Relaxed structures: Cs2IrCl4IBr

In Cs2IrCl4IBr, every Ir atom was replaced by Ti, Mo, Rh or Pt. Each began in the structure of Cs2IrCl4IBr, and the atoms and the lattice relaxed within its symmetry.

Cs2TiCl4IBr (I4mm), relaxed in r2SCAN (VASP):
{"group": "I4mm", "cell": {"a": 7.709, "c": 10.234}, "sites": [["Br", "2a", 0, 0, 0.748], ["Cl", "8c", 0.2153, 0.2153, 0.9989], ["Cs", "4b", 0, 0.5, 0.2468], ["I", "2a", 0, 0, 0.2683], ["Ti", "2a", 0, 0, 0.9943]]}

Cs2TiCl4IBr (I4mm), relaxed in PBEsol (VASP):
{"group": "I4mm", "cell": {"a": 7.568, "c": 10.112}, "sites": [["Br", "2a", 0, 0, 0.7467], ["Cl", "8c", 0.2179, 0.2179, 0.9993], ["Cs", "4b", 0, 0.5, 0.2466], ["I", "2a", 0, 0, 0.2692], ["Ti", "2a", 0, 0, 0.9938]]}

Cs2MoCl4IBr (I4mm), spin-polarized, relaxed in PBEsol (VASP):
{"group": "I4mm", "cell": {"a": 7.589, "c": 9.991}, "sites": [["Br", "2a", 0, 0, 0.7443], ["Cl", "8c", 0.2212, 0.2212, 0.9985], ["Cs", "4b", 0, 0.5, 0.2461], ["I", "2a", 0, 0, 0.2716], ["Mo", "2a", 0, 0, 0.998]]}

Cs2RhCl4IBr (I4mm), spin-polarized, relaxed in PBEsol (VASP):
{"group": "I4mm", "cell": {"a": 7.68, "c": 9.197}, "sites": [["Br", "2a", 0, 0, 0.7307], ["Cl", "8c", 0.2145, 0.2145, 0.9985], ["Cs", "4b", 0, 0.5, 0.2463], ["I", "2a", 0, 0, 0.2839], ["Rh", "2a", 0, 0, 0.9988]]}

Cs2PtCl4IBr (I4mm), relaxed in PBEsol (VASP):
{"group": "I4mm", "cell": {"a": 7.653, "c": 9.745}, "sites": [["Br", "2a", 0, 0, 0.7425], ["Cl", "8c", 0.2149, 0.2149, 0.9985], ["Cs", "4b", 0, 0.5, 0.247], ["I", "2a", 0, 0, 0.2704], ["Pt", "2a", 0, 0, 0.9993]]}
